Relaxed structures: ZnSnAs2

In ZnSnAs2, one As atom in 14 (next to 1 Sn and 3 Zn) was replaced by C or Te. All runs used one cell of 28 atoms, in which the atoms and the lattice relaxed.

C substituting for As (next to 1 Sn and 3 Zn) in ZnSnAs2 (R3m), 1 in 14, relaxed in r2SCAN (VASP):
{"group": "R3", "cell": {"a": 10.789, "c": 20.288}, "sites": [["As", "3a", 0, 0, 0.5078], ["As", "9b", 0.045, 0.2312, 0.1726], ["As", "9b", 0.0578, 0.2469, 0.6556], ["As", "9b", 0.1389, 0.7199, 0.9909], ["As", "9b", 0.1449, 0.7126, 0.5099], ["C", "3a", 0, 0, 0.9987], ["Sn", "3a", 0, 0, 0.1038], ["Sn", "9b", 0.0463, 0.2375, 0.7822], ["Sn", "9b", 0.1408, 0.7146, 0.1177], ["Zn", "3a", 0, 0, 0.6334], ["Zn", "9b", 0.0522, 0.2394, 0.3001], ["Zn", "9b", 0.1747, 0.704, 0.6399]]}

C substituting for As (next to 1 Sn and 3 Zn) in ZnSnAs2 (R3m), 1 in 14, relaxed in PBEsol (VASP):
{"group": "R3", "cell": {"a": 10.754, "c": 20.128}, "sites": [["As", "3a", 0, 0, 0.4916], ["As", "9b", 0.0461, 0.8114, 0.1555], ["As", "9b", 0.0526, 0.8042, 0.6774], ["As", "9b", 0.1449, 0.4192, 0.0126], ["As", "9b", 0.1466, 0.4352, 0.4931], ["C", "3a", 0, 0, 0.0011], ["Sn", "3a", 0, 0, 0.8953], ["Sn", "9b", 0.0479, 0.8072, 0.5493], ["Sn", "9b", 0.1425, 0.4295, 0.8847], ["Zn", "3a", 0, 0, 0.3663], ["Zn", "9b", 0.0375, 0.8427, 0.0265], ["Zn", "9b", 0.145, 0.427, 0.3662]]}

Te substituting for As (next to 1 Sn and 3 Zn) in ZnSnAs2 (R3m), 1 in 14, relaxed in r2SCAN (VASP):
{"group": "R3", "cell": {"a": 11.11, "c": 20.424}, "sites": [["As", "3a", 0, 0, 0.4925], ["As", "9b", 0.0459, 0.8116, 0.6763], ["As", "9b", 0.0484, 0.8089, 0.1603], ["As", "9b", 0.1384, 0.4218, 0.4915], ["As", "9b", 0.142, 0.432, 0.0088], ["Sn", "3a", 0, 0, 0.8715], ["Sn", "9b", 0.0462, 0.8103, 0.5497], ["Sn", "9b", 0.1434, 0.4286, 0.8821], ["Te", "3a", 0, 0, 0.009], ["Zn", "3a", 0, 0, 0.3655], ["Zn", "9b", 0.0529, 0.7928, 0.036], ["Zn", "9b", 0.1419, 0.4287, 0.3656]]}

Te substituting for As (next to 1 Sn and 3 Zn) in ZnSnAs2 (R3m), 1 in 14, relaxed in PBEsol (VASP):
{"group": "R3", "cell": {"a": 11.068, "c": 20.302}, "sites": [["As", "3a", 0, 0, 0.5085], ["As", "9b", 0.0433, 0.2347, 0.6566], ["As", "9b", 0.05, 0.2449, 0.1761], ["As", "9b", 0.1425, 0.715, 0.5071], ["As", "9b", 0.145, 0.7123, 0.9893], ["Sn", "3a", 0, 0, 0.1281], ["Sn", "9b", 0.0482, 0.2381, 0.7843], ["Sn", "9b", 0.1435, 0.7127, 0.117], ["Te", "3a", 0, 0, 0.9896], ["Zn", "3a", 0, 0, 0.6349], ["Zn", "9b", 0.0461, 0.2377, 0.3015], ["Zn", "9b", 0.1267, 0.719, 0.6312]]}
